Relaxed structures: FeGe

A uniaxial stress strained FeGe along [1-100]. Positive strain is tensile. The atoms and the rest of the lattice relaxed, so that the only stress is the imposed one.

FeGe (P6/mmm), spin-polarized, relaxed in r2SCAN+rVV10:
{"group": "P6/mmm", "cell": {"a": 4.969, "c": 4.089}, "sites": [["Fe", "3f", 0, 0.5, 0], ["Ge", "1a", 0, 0, 0], ["Ge", "2d", "1/3", "2/3", 0.5]]}

FeGe (P6/mmm), -1.2% uniaxial strain along [1-100], spin-polarized, relaxed in r2SCAN:
{"group": "Cmmm", "cell": {"a": 5.007, "b": 8.533, "c": 4.116}, "sites": [["Fe", "2b", 0, 0.5, 0], ["Fe", "4e", 0.25, 0.25, 0], ["Ge", "2a", 0, 0, 0], ["Ge", "4j", 0, 0.3325, 0.5]]}

FeGe (P6/mmm), -1.2% uniaxial strain along [1-100], spin-polarized, relaxed in PBEsol:
{"group": "Cmmm", "cell": {"a": 4.926, "b": 8.382, "c": 3.986}, "sites": [["Fe", "2b", 0, 0.5, 0], ["Fe", "4e", 0.25, 0.25, 0], ["Ge", "2a", 0, 0, 0], ["Ge", "4j", 0, 0.3322, 0.5]]}

FeGe (P6/mmm), -1.2% uniaxial strain along [1-100], spin-polarized, relaxed in r2SCAN+rVV10:
{"group": "Cmmm", "cell": {"a": 4.99, "b": 8.503, "c": 4.094}, "sites": [["Fe", "2b", 0, 0.5, 0], ["Fe", "4e", 0.25, 0.25, 0], ["Ge", "2a", 0, 0, 0], ["Ge", "4j", 0, 0.3325, 0.5]]}

FeGe (P6/mmm), -1.2% uniaxial strain along [1-100], spin-polarized, relaxed in HSE06:
{"group": "Cmmm", "cell": {"a": 5.088, "b": 8.679, "c": 4.211}, "sites": [["Fe", "2b", 0, 0.5, 0], ["Fe", "4e", 0.25, 0.25, 0], ["Ge", "2a", 0, 0, 0], ["Ge", "4j", 0, 0.3326, 0.5]]}

FeGe (P6/mmm), -2.4% uniaxial strain along [1-100], spin-polarized, relaxed in r2SCAN:
{"group": "Cmmm", "cell": {"a": 5.03, "b": 8.429, "c": 4.121}, "sites": [["Fe", "2b", 0, 0.5, 0], ["Fe", "4e", 0.25, 0.25, 0], ["Ge", "2a", 0, 0, 0], ["Ge", "4j", 0, 0.3317, 0.5]]}

FeGe (P6/mmm), -2.4% uniaxial strain along [1-100], spin-polarized, relaxed in PBEsol:
{"group": "Cmmm", "cell": {"a": 4.961, "b": 8.28, "c": 3.99}, "sites": [["Fe", "2b", 0, 0.5, 0], ["Fe", "4e", 0.25, 0.25, 0], ["Ge", "2a", 0, 0, 0], ["Ge", "4j", 0, 0.3309, 0.5]]}

FeGe (P6/mmm), -2.4% uniaxial strain along [1-100], spin-polarized, relaxed in r2SCAN+rVV10:
{"group": "Cmmm", "cell": {"a": 5.014, "b": 8.4, "c": 4.099}, "sites": [["Fe", "2b", 0, 0.5, 0], ["Fe", "4e", 0.25, 0.25, 0], ["Ge", "2a", 0, 0, 0], ["Ge", "4j", 0, 0.3316, 0.5]]}

FeGe (P6/mmm), -2.4% uniaxial strain along [1-100], spin-polarized, relaxed in HSE06:
{"group": "Cmmm", "cell": {"a": 5.109, "b": 8.574, "c": 4.215}, "sites": [["Fe", "2b", 0, 0.5, 0], ["Fe", "4e", 0.25, 0.25, 0], ["Ge", "2a", 0, 0, 0], ["Ge", "4j", 0, 0.3317, 0.5]]}

FeGe (P6/mmm), -3.6% uniaxial strain along [1-100], spin-polarized, relaxed in r2SCAN:
{"group": "Cmmm", "cell": {"a": 5.057, "b": 8.326, "c": 4.125}, "sites": [["Fe", "2b", 0, 0.5, 0], ["Fe", "4e", 0.25, 0.25, 0], ["Ge", "2a", 0, 0, 0], ["Ge", "4j", 0, 0.3307, 0.5]]}

FeGe (P6/mmm), -3.6% uniaxial strain along [1-100], spin-polarized, relaxed in PBEsol:
{"group": "Cmmm", "cell": {"a": 5.006, "b": 8.178, "c": 3.986}, "sites": [["Fe", "2b", 0, 0.5, 0], ["Fe", "4e", 0.25, 0.25, 0], ["Ge", "2a", 0, 0, 0], ["Ge", "4j", 0, 0.3292, 0.5]]}

FeGe (P6/mmm), -3.6% uniaxial strain along [1-100], spin-polarized, relaxed in r2SCAN+rVV10:
{"group": "Cmmm", "cell": {"a": 5.04, "b": 8.297, "c": 4.103}, "sites": [["Fe", "2b", 0, 0.5, 0], ["Fe", "4e", 0.25, 0.25, 0], ["Ge", "2a", 0, 0, 0], ["Ge", "4j", 0, 0.3306, 0.5]]}

FeGe (P6/mmm), -3.6% uniaxial strain along [1-100], spin-polarized, relaxed in HSEsol:
{"group": "Cmmm", "cell": {"a": 5.057, "b": 8.345, "c": 4.157}, "sites": [["Fe", "2b", 0, 0.5, 0], ["Fe", "4e", 0.25, 0.25, 0], ["Ge", "2a", 0, 0, 0], ["Ge", "4j", 0, 0.33, 0.5]]}

FeGe (P6/mmm), -3.6% uniaxial strain along [1-100], spin-polarized, relaxed in HSE06:
{"group": "Cmmm", "cell": {"a": 5.136, "b": 8.468, "c": 4.215}, "sites": [["Fe", "2b", 0, 0.5, 0], ["Fe", "4e", 0.25, 0.25, 0], ["Ge", "2a", 0, 0, 0], ["Ge", "4j", 0, 0.3304, 0.5]]}

FeGe (P6/mmm), -3.6% uniaxial strain along [1-100], other dimensions held, spin-polarized, relaxed in r2SCAN:
{"group": "Cmmm", "cell": {"a": 4.986, "b": 8.326, "c": 4.111}, "sites": [["Fe", "2b", 0, 0.5, 0], ["Fe", "4e", 0.25, 0.25, 0], ["Ge", "2a", 0, 0, 0], ["Ge", "4j", 0, 0.3314, 0.5]]}

FeGe (P6/mmm), -3.6% uniaxial strain along [1-100], other dimensions held, spin-polarized, relaxed in PBEsol:
{"group": "Cmmm", "cell": {"a": 4.898, "b": 8.178, "c": 3.979}, "sites": [["Fe", "2b", 0, 0.5, 0], ["Fe", "4e", 0.25, 0.25, 0], ["Ge", "2a", 0, 0, 0], ["Ge", "4j", 0, 0.3309, 0.5]]}

FeGe (P6/mmm), -3.6% uniaxial strain along [1-100], other dimensions held, spin-polarized, relaxed in r2SCAN+rVV10:
{"group": "Cmmm", "cell": {"a": 4.969, "b": 8.297, "c": 4.089}, "sites": [["Fe", "2b", 0, 0.5, 0], ["Fe", "4e", 0.25, 0.25, 0], ["Ge", "2a", 0, 0, 0], ["Ge", "4j", 0, 0.3314, 0.5]]}

FeGe (P6/mmm), -3.6% uniaxial strain along [1-100], other dimensions held, spin-polarized, relaxed in HSE06:
{"group": "Cmmm", "cell": {"a": 5.072, "b": 8.468, "c": 4.205}, "sites": [["Fe", "2b", 0, 0.5, 0], ["Fe", "4e", 0.25, 0.25, 0], ["Ge", "2a", 0, 0, 0], ["Ge", "4j", 0, 0.3312, 0.5]]}
